Relaxed structures from a DFT study of interstitial Si in CdS (F-43m)

They can include metastable forms and reference structures, such as a clean host or a free molecule. Learned potentials proposed many of the starting structures, and made any amorphous part.

A periodic cell (Cd27S27Si, charge +2), relaxed in r2SCAN:
55
Lattice="-8.8163 0 8.8163 0 8.8163 8.8163 -8.8163 8.8163 0" pbc="T T T"
Cd -5.81 3.195 2.813
Cd -3.008 0.104 3.002
Cd -8.927 5.714 3.415
S -4.328 4.587 4.329
S -7.376 7.399 4.397
S -10.263 10.375 4.38
Cd -5.656 0.398 5.66
Cd -2.816 3.189 5.804
Cd -5.836 5.985 5.837
Cd -11.793 5.912 5.888
Cd -8.824 8.902 5.877
Cd -8.666 2.872 5.962
S -7.293 4.487 7.301
S -10.277 7.382 7.293
S -13.043 10.496 7.276
S -4.395 7.402 7.378
S -7.359 10.343 7.361
S -10.216 13.527 7.445
Cd -5.961 2.865 8.674
Cd -14.6 6.038 8.704
Cd -8.748 5.997 8.748
Cd -11.669 8.937 8.733
Cd -11.694 2.996 8.843
Cd -5.879 8.903 8.823
Cd -8.804 11.82 8.799
Cd -3.427 5.709 8.925
Cd -9.298 15.336 9.288
S -16.322 10.057 9.976
S -10.202 4.476 10.204
S -13.156 7.455 10.192
S -7.444 13.528 10.211
S -7.291 7.383 10.28
S -10.264 10.384 10.266
S -4.383 10.379 10.264
S -13.502 12.953 10.401
S -11.036 15.472 11.031
Cd -8.842 2.99 11.688
Cd -11.653 6.017 11.655
Cd -14.712 8.778 11.676
Cd -8.733 8.938 11.669
Cd -5.892 5.912 11.797
Cd -11.802 11.7 11.806
S -7.272 10.496 13.047
S -10.192 7.459 13.159
S -16.178 13.194 13.228
S -13.257 10.169 13.258
S -13.298 16.194 13.301
S -10.393 12.956 13.502
Cd -8.71 6.031 14.594
Cd -11.677 8.783 14.713
Cd -14.675 11.738 14.675
S -15.978 16.583 15.973
S -13.228 13.199 16.177
S -9.973 10.06 16.324
Si -17.376 17.571 17.374

A periodic cell (Cd27S27Si, charge +4), relaxed in r2SCAN:
55
Lattice="-8.8163 0 8.8163 0 8.8163 8.8163 -8.8163 8.8163 0" pbc="T T T"
Cd -3.053 0.169 3.05
Cd -5.784 2.921 3.033
Cd -8.651 5.813 3.252
S -4.405 4.514 4.405
S -7.311 7.487 4.419
S -10.261 10.331 4.412
Cd -5.8 0.149 5.796
Cd -3.044 2.911 5.775
Cd -8.739 3.02 5.903
Cd -11.737 5.946 5.902
Cd -5.878 5.988 5.876
Cd -8.841 8.861 5.913
S -7.337 4.511 7.338
S -10.285 7.389 7.345
S -4.414 7.485 7.312
S -7.298 10.298 7.301
S -13.223 10.328 7.369
S -10.279 13.226 7.351
Cd -3.269 5.79 8.637
Cd -5.907 3.012 8.734
Si -8.813 0.196 8.822
Cd -8.812 5.967 8.812
Cd -11.719 8.863 8.789
Cd -5.91 8.861 8.84
Cd -8.812 11.501 8.812
Cd -8.854 14.664 8.843
Cd -11.728 3.019 8.894
Cd -14.411 5.837 8.959
S -16.358 10.219 10.079
S -10.054 16.545 10.063
S -10.284 4.507 10.287
S -7.34 7.389 10.285
S -13.21 7.48 10.314
S -10.326 10.299 10.33
S -4.411 10.335 10.261
S -13.27 13.216 10.303
S -7.354 13.237 10.277
Cd -8.895 3.015 11.727
Cd -5.902 5.943 11.735
Cd -11.748 5.985 11.746
Cd -14.698 8.919 11.74
Cd -8.785 8.863 11.718
Cd -11.757 11.803 11.758
S -10.31 7.479 13.211
S -13.219 10.346 13.227
S -7.369 10.334 13.223
S -16.15 13.221 13.187
S -13.233 16.174 13.232
S -10.302 13.226 13.267
Cd -8.971 5.817 14.399
Cd -11.734 8.916 14.701
Cd -14.685 11.807 14.689
S -13.187 13.227 16.154
S -10.07 10.217 16.368
S -16.391 16.517 16.401

A periodic cell (Cd27S27Si), relaxed in r2SCAN:
55
Lattice="-8.8163 0 8.8163 0 8.8163 8.8163 -8.8163 8.8163 0" pbc="T T T"
Cd -5.904 5.898 0.023
Cd -8.789 5.896 2.916
Cd -3.061 5.932 2.996
Cd -0.374 3.228 3.306
S -4.397 4.308 4.418
S -7.32 7.359 4.372
S -10.309 10.127 4.43
Cd -5.818 5.933 5.755
Cd -8.789 8.705 5.934
Cd -2.933 8.811 5.883
Cd -11.757 11.652 5.874
Cd -5.89 11.723 5.959
Cd -8.876 14.741 5.992
S -7.293 4.44 7.133
S -4.383 7.311 7.325
S -13.201 10.128 7.324
S -10.298 13.121 7.336
S -10.249 7.214 7.382
S -7.346 10.2 7.383
Cd -5.504 3.228 8.445
Cd -8.792 5.657 8.837
Cd -11.697 8.705 8.842
Cd -5.897 8.701 8.835
Cd -8.804 11.71 8.828
Cd -3.018 11.722 8.831
Cd -11.643 14.738 8.759
S -13.017 13.249 10.242
S -7.368 3.275 10.265
S -10.5 4.444 10.334
S -7.348 7.189 10.284
S -13.259 7.356 10.309
Si -16.166 10.04 10.287
S -10.25 10.2 10.286
S -4.443 10.2 10.285
S -7.345 13.187 10.285
S -10.258 16.16 10.265
Cd -8.798 8.701 11.734
Cd -11.669 11.725 11.745
Cd -5.891 11.71 11.74
Cd -14.726 14.469 11.726
Cd -11.818 17.519 11.727
Cd -14.591 8.932 11.85
S -10.309 7.311 13.248
S -7.346 10.199 13.188
S -10.248 13.231 13.199
S -13.263 16.026 13.188
S -13.143 10.358 13.305
S -16.212 13.249 13.433
Cd -8.799 11.719 14.618
Cd -14.722 17.52 14.634
Cd -11.756 14.644 14.693
S -10.353 10.355 16.098
S -13.254 13.232 16.197
S -16.189 16.167 16.194
Cd -8.915 8.907 17.545

A periodic cell (Cd27S27Si, charge -2), relaxed in r2SCAN:
55
Lattice="-8.8163 0 8.8163 0 8.8163 8.8163 -8.8163 8.8163 0" pbc="T T T"
Cd -5.891 5.891 0.004
Cd -8.801 5.949 2.915
Cd -2.995 5.923 2.95
Cd -9.269 11.453 3.391
S -7.332 7.48 4.288
S -4.411 4.36 4.396
S -10.691 9.913 4.816
Cd -5.801 6.088 5.639
Cd -0.023 5.929 5.932
Cd -5.932 11.7 5.896
Cd -3.081 2.942 6.004
Cd -8.845 8.597 5.981
S -7.252 4.544 6.942
S -4.342 7.377 7.28
S -10.285 13.174 7.339
S -13.283 10.124 7.408
S -7.366 10.159 7.373
S -10.218 7.048 7.498
Cd -5.442 3.366 8.39
Cd -2.696 6.094 8.735
Cd -8.639 0.289 8.778
Cd -11.682 8.674 8.792
Cd -5.902 8.681 8.836
Cd -8.804 11.711 8.797
Cd -2.964 11.694 8.87
Cd -8.707 5.398 8.955
S -7.145 3.555 10.107
S -12.816 13.381 10.196
S -7.337 7.182 10.281
S -13.247 7.347 10.299
S -10.244 10.188 10.259
S -4.439 10.155 10.307
S -7.355 13.19 10.286
S -10.168 16.307 10.268
S -10.483 4.281 10.487
Si -16.523 10.368 10.652
Cd -14.649 9.094 11.572
Cd -8.769 8.695 11.699
Cd -5.874 11.71 11.732
Cd -11.656 11.759 11.703
Cd -14.825 14.23 11.662
Cd -11.863 17.415 11.787
S -10.302 7.347 13.233
S -7.322 10.182 13.179
S -13.15 10.374 13.222
S -10.242 13.253 13.188
S -13.365 15.871 13.175
S -16.365 13.109 13.426
Cd -8.764 11.747 14.593
Cd -14.678 17.493 14.628
Cd -11.72 8.913 14.655
Cd -11.778 14.624 14.728
S -10.287 10.371 16.091
S -13.271 13.149 16.212
S -16.188 16.168 16.189

A periodic cell (Cd27S27Si, charge -1, atomic moments summing to 0.5 μB), relaxed in r2SCAN:
55
Lattice="-8.8163 0 8.8163 0 8.8163 8.8163 -8.8163 8.8163 0" pbc="T T T"
Cd -5.914 5.921 0.027
Cd -8.793 5.92 2.911
Cd -3.038 5.923 2.964
Cd -0.343 2.954 3.28
S -7.324 7.4 4.341
S -4.396 4.32 4.4
S -10.455 10.04 4.581
Cd -5.797 5.992 5.696
Cd -11.809 11.688 5.923
Cd -5.905 11.707 5.944
Cd -8.823 8.642 5.961
Cd -8.85 14.746 5.979
S -7.257 4.463 7.019
S -4.359 7.338 7.298
S -10.283 13.135 7.331
S -13.22 10.114 7.35
S -7.355 10.17 7.378
S -10.23 7.122 7.453
Cd -5.477 3.258 8.43
Cd -2.754 5.997 8.732
Cd -8.837 0.235 8.779
Cd -11.697 8.676 8.834
Cd -5.897 8.683 8.833
Cd -8.8 11.703 8.815
Cd -3.017 11.709 8.839
Cd -8.734 5.504 8.887
S -7.231 3.52 10.192
S -12.894 13.3 10.206
S -7.335 7.174 10.278
S -13.281 7.378 10.333
S -10.242 10.184 10.274
S -4.44 10.168 10.295
S -7.349 13.185 10.287
S -10.218 16.222 10.261
S -10.502 4.353 10.396
Si -16.399 10.269 10.519
Cd -8.779 8.684 11.712
Cd -11.65 11.737 11.724
Cd -5.881 11.702 11.734
Cd -14.761 14.338 11.69
Cd -14.659 9.039 11.759
Cd -11.838 17.461 11.762
S -10.3 7.311 13.234
S -7.335 10.181 13.178
S -10.251 13.252 13.194
S -13.321 15.949 13.184
S -13.139 10.376 13.272
S -16.279 13.177 13.444
Cd -8.787 11.73 14.586
Cd -14.714 17.501 14.642
Cd -11.733 8.842 14.66
Cd -11.769 14.64 14.714
S -10.347 10.377 16.071
S -13.279 13.216 16.212
S -16.218 16.204 16.223

A periodic cell (Cd27S27Si, charge +1, atomic moments summing to 0.6 μB), relaxed in r2SCAN:
55
Lattice="-8.8163 0 8.8163 0 8.8163 8.8163 -8.8163 8.8163 0" pbc="T T T"
Cd -2.99 5.917 2.986
Cd -5.649 8.644 3.167
Cd -0.364 3.26 3.293
S -4.398 4.361 4.417
S -7.378 7.313 4.431
S -10.307 10.183 4.426
Cd -5.827 5.916 5.829
Cd -0.051 5.909 5.923
Cd -8.808 8.781 5.94
Cd -11.759 11.7 5.874
Cd -5.911 11.745 5.924
S -7.335 4.463 7.231
S -4.382 7.355 7.327
S -13.207 10.183 7.326
S -10.296 13.171 7.337
S -10.276 7.281 7.357
S -7.345 10.246 7.373
Cd -5.516 3.259 8.458
Cd -0.232 8.636 8.586
Cd -8.806 5.817 8.825
Cd -2.891 5.909 8.768
Cd -11.693 8.78 8.826
Cd -5.883 8.767 8.826
Cd -8.813 11.738 8.821
Cd -2.989 11.747 8.844
Cd -5.883 14.655 8.818
S -10.404 4.465 10.292
S -13.205 7.314 10.253
S -7.347 7.281 10.285
Si -16.166 9.593 10.284
S -10.261 10.246 10.288
S -4.427 10.247 10.287
S -16.168 11.599 10.28
S -7.345 13.199 10.287
S -13.109 13.277 10.28
S -10.307 16.124 10.317
Cd -8.806 8.767 11.749
Cd -3.003 8.773 11.743
Cd -11.706 11.746 11.725
Cd -14.706 14.636 11.744
Cd -5.88 11.738 11.751
Cd -8.812 14.655 11.752
S -10.308 7.355 13.247
S -7.344 10.248 13.204
S -10.28 13.203 13.223
S -13.231 16.094 13.218
S -13.198 10.349 13.251
S -16.173 13.275 13.337
Cd -5.889 8.774 14.629
Cd -8.785 11.747 14.646
Cd -11.755 8.867 14.694
Cd -11.754 14.663 14.695
S -10.31 10.348 16.138
S -16.134 16.124 16.14
S -13.229 13.204 16.165

A periodic cell (Cd27S27Si, charge +3, atomic moments summing to 0.5 μB), relaxed in r2SCAN:
55
Lattice="-8.8163 0 8.8163 0 8.8163 8.8163 -8.8163 8.8163 0" pbc="T T T"
Cd -0.039 0.03 0.045
Cd -2.794 2.789 0.148
Cd -5.903 5.905 0.316
Cd -0.121 2.815 2.825
Cd -2.898 0.03 2.904
Cd -8.81 5.899 2.947
Cd -5.872 2.968 2.964
Cd -2.98 5.873 2.978
Cd -5.9 8.8 2.96
S -4.417 4.402 4.423
S -7.347 7.332 4.41
S -10.296 10.28 4.436
Cd -5.885 0.315 5.885
Cd -8.797 2.967 5.886
Cd -2.964 2.964 5.875
Cd -11.443 5.905 5.856
Cd -5.881 5.887 5.879
Cd -0.318 5.897 5.895
Cd -8.799 8.799 5.858
Cd -2.961 8.796 5.896
Cd -5.883 11.439 5.873
S -7.337 4.401 7.341
S -4.406 7.33 7.347
S -10.252 7.387 7.396
S -7.388 10.241 7.391
S -13.182 10.311 7.398
S -10.317 13.177 7.393
Cd -5.886 2.967 8.802
Cd -8.781 5.87 8.784
Cd -2.946 5.897 8.809
Cd -11.735 8.841 8.842
Cd -5.858 8.796 8.794
Cd -8.83 11.741 8.831
S -10.287 4.452 10.293
S -13.182 7.387 10.323
S -7.391 7.388 10.255
S -16.142 10.28 10.282
S -10.288 10.29 10.289
S -4.436 10.276 10.299
S -13.181 13.181 10.259
S -7.39 13.177 10.32
S -10.287 16.156 10.289
Cd -5.858 5.903 11.448
Cd -8.841 8.843 11.732
Cd -11.744 11.743 11.744
S -10.32 7.387 13.18
S -13.182 10.241 13.184
S -7.394 10.312 13.181
S -10.255 13.179 13.184
S -15.954 13.431 13.438
S -13.411 15.982 13.414
Si -14.699 14.702 14.694
S -13.446 13.44 15.946
S -15.983 15.977 15.982
S -10.277 10.275 16.14

A periodic cell (Cd27S27Si, charge +4), relaxed in r2SCAN:
55
Lattice="-8.8163 0 8.8163 0 8.8163 8.8163 -8.8163 8.8163 0" pbc="T T T"
Cd -0.195 0.207 0.193
Cd -2.78 2.787 0.157
Cd -5.881 5.881 0.339
Cd -2.746 0.218 2.742
Cd -0.171 2.782 2.768
Cd -5.891 2.981 2.985
Cd -8.783 5.873 2.974
Cd -2.989 5.884 2.989
Cd -5.877 8.776 2.983
S -4.413 4.397 4.419
S -7.342 7.327 4.417
S -10.277 10.291 4.465
Cd -5.891 0.337 5.894
Cd -8.778 2.98 5.865
Cd -2.983 2.978 5.897
Cd -11.422 5.887 5.87
Cd -5.878 5.873 5.882
Cd -0.337 5.879 5.882
Cd -8.78 8.776 5.881
Cd -2.981 8.774 5.875
Cd -5.881 11.419 5.878
S -7.339 4.394 7.345
S -4.41 7.327 7.347
S -10.257 7.385 7.399
S -7.394 10.247 7.395
S -13.178 10.301 7.402
S -10.312 13.171 7.397
Cd -5.864 2.98 8.785
Cd -8.77 5.88 8.772
Cd -2.972 5.87 8.784
Cd -11.731 8.839 8.845
Cd -5.883 8.774 8.776
Cd -8.839 11.732 8.841
S -10.293 4.462 10.286
S -13.178 7.386 10.32
S -7.395 7.385 10.26
S -16.11 10.285 10.298
S -10.287 10.282 10.289
S -4.466 10.293 10.275
S -13.177 13.175 10.265
S -7.393 13.171 10.316
S -10.287 16.116 10.29
Cd -5.862 5.894 11.428
Cd -8.845 8.84 11.729
Cd -11.736 11.732 11.736
S -10.316 7.385 13.179
S -13.178 10.246 13.182
S -7.396 10.3 13.178
S -10.259 13.172 13.18
S -15.93 13.447 13.461
S -13.454 15.929 13.463
Si -14.696 14.69 14.699
S -13.458 13.446 15.935
S -15.938 15.923 15.943
S -10.295 10.286 16.109

A periodic cell (Cd27S27Si, charge +2), relaxed in r2SCAN:
55
Lattice="-8.8163 0 8.8163 0 8.8163 8.8163 -8.8163 8.8163 0" pbc="T T T"
Cd -2.819 0.15 2.781
Cd -5.771 3.071 2.779
Cd -0.058 2.895 2.928
Cd -3.004 5.799 2.919
Cd -8.72 5.985 2.86
S -7.307 7.38 4.393
S -4.465 4.394 4.453
S -10.289 10.25 4.453
Cd -2.946 2.949 5.856
Cd -11.497 5.766 5.946
Cd -5.828 5.982 5.872
Cd -8.72 8.872 5.861
Cd -8.87 14.644 5.886
Cd -8.932 3.21 5.972
Cd -3.071 8.854 5.994
Cd -5.818 11.617 5.982
S -13.282 10.229 7.221
S -7.292 4.468 7.34
S -10.231 7.395 7.322
S -10.335 13.187 7.372
S -4.48 7.397 7.477
S -7.298 10.215 7.458
Cd -11.521 3.169 8.623
Cd -5.898 2.856 8.742
Cd -11.856 8.789 8.733
Cd -8.775 0.02 8.78
Cd -2.921 5.922 8.799
Cd -8.736 5.976 8.808
Cd -8.791 11.776 8.774
Cd -5.665 9.048 8.968
S -10.362 10.281 10.152
S -4.07 10.644 10.202
S -13.209 13.146 10.171
S -7.344 13.259 10.215
S -10.254 16.186 10.236
S -10.191 4.491 10.283
S -13.222 7.323 10.266
S -16.166 10.286 10.273
S -7.839 6.851 11.072
Si -6.327 8.379 11.314
Cd -14.668 8.837 11.717
Cd -11.779 11.717 11.681
Cd -9.468 8.79 11.879
Cd -14.701 14.069 11.885
S -7.215 9.93 12.675
S -13.583 16.328 12.679
S -10.249 13.246 13.058
S -13.197 10.285 13.202
S -10.551 7.229 13.429
S -16.254 12.969 13.437
Cd -5.949 8.777 14.669
S -10.185 10.302 16.047
S -13.197 13.315 16.041
S -16.193 16.139 16.099
Cd -14.686 14.737 17.578

A periodic cell (Cd27S27Si, charge +1, atomic moments summing to 0.5 μB), relaxed in r2SCAN:
55
Lattice="-8.8163 0 8.8163 0 8.8163 8.8163 -8.8163 8.8163 0" pbc="T T T"
Cd -5.896 8.816 2.94
S -10.37 10.4 4.142
S -4.271 4.305 4.292
S -7.373 7.338 4.417
Si -3.637 2.179 4.728
Cd -5.777 0.124 5.844
Cd -5.872 5.831 5.81
Cd -8.915 8.882 5.76
Cd -11.827 11.648 7.124
S -4.415 7.306 7.249
S -7.432 10.307 7.238
S -7.341 4.391 7.283
S -10.352 7.421 7.259
S -10.169 13.347 7.533
S -13.535 10.049 7.915
Cd -5.952 8.794 8.643
Cd -8.808 5.963 8.653
Cd -2.991 5.992 8.864
Cd -8.719 11.737 8.895
Cd -6.106 3.05 9.029
Cd -11.724 8.637 9.015
S -10.284 4.46 10.092
S -4.459 10.254 10.092
S -7.368 7.364 10.207
S -10.223 16.168 10.25
S -10.283 10.287 10.286
S -13.244 13.269 10.288
S -7.306 13.261 10.295
S -13.279 7.222 10.392
S -16.282 10.25 10.385
Cd -3.027 8.74 11.544
Cd -8.828 3.13 11.633
Cd -5.918 11.67 11.634
Cd -11.627 5.862 11.691
Cd -5.919 5.945 11.738
Cd -8.8 8.812 11.742
Cd -11.781 11.772 11.734
Cd -8.824 14.688 11.754
S -10.279 7.343 13.205
S -13.242 10.288 13.194
S -7.366 10.293 13.206
S -10.306 13.226 13.197
S -16.186 13.258 13.193
S -13.225 16.18 13.18
Cd -11.763 8.834 14.64
Cd -14.715 11.776 14.634
Cd -11.793 14.696 14.64
Cd -8.789 5.932 14.665
Cd -8.856 11.755 14.652
S -10.289 10.265 16.116
S -13.264 13.24 16.102
S -16.126 16.204 16.095
Cd -11.78 11.765 17.515
Cd -8.785 8.836 17.561
Cd -14.709 14.73 17.572

A periodic cell (Cd27S27Si, charge +1, atomic moments summing to 0.4 μB), relaxed in r2SCAN:
55
Lattice="-8.8163 0 8.8163 0 8.8163 8.8163 -8.8163 8.8163 0" pbc="T T T"
Cd -8.803 8.781 0.068
Cd -8.668 6.032 2.842
Cd -2.945 0.009 2.947
Cd -8.816 11.747 2.984
S -7.267 7.685 4.136
S -4.365 4.361 4.351
S -10.286 10.253 4.42
Cd -5.867 5.982 5.485
Cd -3.093 8.664 5.844
Cd -14.621 8.77 5.908
Cd -8.751 8.834 5.85
Cd -11.698 11.784 5.853
Cd -11.717 5.936 5.992
Si -8.218 5.225 6.105
S -4.559 7.191 7.283
S -7.312 10.294 7.339
S -13.222 10.355 7.315
S -10.259 13.239 7.333
S -10.247 7.438 7.422
S -8.031 3.854 7.765
Cd -2.948 5.888 8.75
Cd -14.636 5.928 8.824
Cd -5.892 8.777 8.774
Cd -11.732 8.957 8.816
Cd -14.624 11.794 8.826
Cd -8.764 11.802 8.779
Cd -2.978 11.726 8.872
Cd -9.034 5.926 9.071
S -16.182 10.367 10.232
S -7.311 7.277 10.283
S -13.167 7.427 10.255
S -4.458 10.215 10.29
S -10.197 10.346 10.315
S -13.161 13.238 10.317
S -7.304 13.248 10.271
S -10.336 16.124 10.29
S -10.413 4.346 10.426
Cd -14.521 9.097 11.598
Cd -8.787 8.766 11.713
Cd -5.879 11.76 11.728
Cd -11.796 5.949 11.78
Cd -11.633 11.819 11.758
Cd -14.668 14.676 11.802
S -10.271 7.36 13.227
S -7.27 10.179 13.188
S -13.1 10.404 13.244
S -16.155 13.218 13.243
S -13.16 16.11 13.254
S -9.923 13.299 13.494
Cd -8.79 5.91 14.696
Cd -8.988 11.092 14.684
Cd -14.667 11.796 14.713
S -13.179 13.229 16.192
S -16.144 16.177 16.184
S -10.517 10.019 16.273

A periodic cell (Cd27S27Si), relaxed in r2SCAN:
55
Lattice="-8.8163 0 8.8163 0 8.8163 8.8163 -8.8163 8.8163 0" pbc="T T T"
S -8.747 9.795 2.022
Cd -5.791 2.943 2.942
Cd -8.761 5.91 2.904
Cd -11.674 8.795 2.959
Cd -0.262 3.21 3.239
S -7.281 7.378 4.343
S -4.345 4.417 4.418
S -10.413 10.311 4.602
Cd -5.812 5.969 5.788
Cd -8.744 8.841 5.82
Cd -11.711 5.869 5.868
Cd -14.614 8.86 5.888
Cd -5.793 11.704 5.914
Cd -11.817 11.811 6.024
S -7.402 4.584 7.174
S -4.359 7.341 7.338
S -10.262 7.393 7.287
S -13.249 10.326 7.421
S -7.296 10.263 7.36
S -10.203 13.223 7.364
Cd -6.092 3.101 8.647
Cd -0.235 8.564 8.611
Cd -11.66 2.919 8.834
Cd -8.786 5.997 8.776
Cd -11.713 8.85 8.786
Cd -5.801 8.829 8.826
Cd -8.762 11.742 8.835
Cd -11.846 14.551 8.771
Cd -14.593 5.828 8.856
S -10.212 4.468 10.232
S -13.008 7.212 10.246
S -7.291 7.364 10.292
Si -15.624 10.178 10.257
S -10.246 10.276 10.294
S -4.318 10.272 10.3
S -13.291 13.148 10.263
S -7.283 13.201 10.299
S -10.417 15.962 10.25
Cd -11.745 11.766 11.722
Cd -14.636 14.708 11.741
Cd -11.63 5.848 11.807
Cd -14.362 8.7 11.797
Cd -8.767 8.832 11.763
S -7.276 10.284 13.217
S -10.268 13.245 13.162
S -13.195 16.158 13.237
S -10.17 7.317 13.266
S -13.069 10.282 13.312
S -16.068 13.207 13.267
Cd -8.777 11.798 14.594
Cd -11.655 8.783 14.726
Cd -17.518 14.697 14.749
S -10.209 10.328 16.098
S -13.144 13.19 16.17
S -16.048 16.163 16.219

A periodic cell (Cd27S27Si), relaxed in r2SCAN:
55
Lattice="-8.8163 0 8.8163 0 8.8163 8.8163 -8.8163 8.8163 0" pbc="T T T"
Cd -5.836 2.901 2.981
Cd -0.131 3.078 3.009
Cd -8.76 5.856 3.041
Cd -11.726 8.808 2.974
Cd -2.937 5.867 3.057
Si -5.281 7.981 3.611
S -10.237 10.259 4.441
S -4.352 4.304 4.475
S -7.409 7.226 4.683
Cd -2.972 8.677 5.854
Cd -14.668 8.807 5.9
Cd -11.687 11.714 5.949
Cd -5.874 11.681 5.885
Cd -8.744 14.658 5.941
Cd -5.745 5.819 5.959
Cd -8.824 8.837 5.984
S -7.364 4.43 7.287
S -10.282 7.291 7.331
S -13.195 10.253 7.389
S -7.317 10.267 7.428
S -10.227 13.192 7.413
S -4.344 7.28 7.474
Cd -0.187 8.758 8.644
Cd -5.803 3.057 8.703
Cd -8.829 5.839 8.82
Cd -14.616 5.858 8.84
Cd -11.649 8.817 8.796
Cd -2.942 11.755 8.812
Cd -5.847 8.785 8.87
Cd -8.743 11.774 8.909
Cd -11.68 14.646 8.926
S -7.933 2.03 9.709
S -12.995 7.232 10.167
S -10.375 4.455 10.287
S -7.338 7.288 10.294
S -10.227 10.258 10.32
S -4.369 10.256 10.315
S -13.202 13.163 10.336
S -7.273 13.241 10.36
S -10.208 16.147 10.357
Cd -15.487 9.283 10.952
Cd -8.772 8.776 11.779
Cd -11.756 11.659 11.788
Cd -14.679 14.675 11.773
S -13.25 10.177 13.237
S -16.134 13.18 13.247
S -10.305 13.168 13.212
S -13.212 16.141 13.237
S -10.192 7.286 13.272
S -7.326 10.254 13.254
Cd -8.826 11.734 14.698
Cd -11.754 14.649 14.691
S -10.419 10.274 16.046
S -13.24 13.172 16.133
S -16.122 16.154 16.224

A periodic cell (Cd27S27Si, charge -1, atomic moments summing to 0.5 μB), relaxed in r2SCAN:
55
Lattice="-8.8163 0 8.8163 0 8.8163 8.8163 -8.8163 8.8163 0" pbc="T T T"
Cd -5.918 5.932 0.033
Cd -8.781 5.932 2.902
Cd -3.077 5.928 2.982
Cd -0.307 3.047 3.242
S -7.289 7.401 4.33
S -4.409 4.303 4.408
S -10.36 10.084 4.483
Cd -5.837 5.934 5.731
Cd -8.795 8.666 5.927
Cd -2.942 8.789 5.873
Cd -11.758 11.683 5.875
Cd -5.891 11.718 5.973
Cd -8.861 14.753 6.021
S -7.257 4.385 7.071
S -4.386 7.293 7.321
S -13.149 10.085 7.276
S -10.286 13.118 7.345
S -10.214 7.153 7.416
S -7.35 10.171 7.383
Cd -5.57 3.052 8.511
Cd -8.867 0.273 8.786
Cd -11.699 8.667 8.834
Cd -5.903 8.675 8.839
Cd -8.802 11.691 8.828
Cd -3.047 11.718 8.828
Cd -11.614 14.75 8.766
Cd -8.764 5.544 8.863
S -12.95 13.213 10.2
S -10.217 16.213 10.23
S -7.337 3.66 10.292
S -7.345 7.181 10.287
S -13.291 7.392 10.338
S -10.247 10.172 10.282
S -4.448 10.17 10.291
Si -16.168 10.332 10.286
S -7.346 13.18 10.288
S -10.557 4.385 10.37
Cd -8.793 8.676 11.729
Cd -11.652 11.724 11.741
Cd -5.892 11.689 11.742
Cd -14.737 14.375 11.716
Cd -11.811 17.484 11.734
Cd -14.649 9.085 11.778
S -10.309 7.293 13.248
S -7.343 10.169 13.187
S -10.239 13.256 13.183
S -13.287 15.977 13.168
S -13.127 10.373 13.316
S -16.253 13.209 13.498
Cd -8.806 11.715 14.592
Cd -14.719 17.486 14.647
Cd -11.753 14.648 14.698
S -10.388 10.373 16.066
S -13.271 13.254 16.207
S -16.226 16.219 16.243
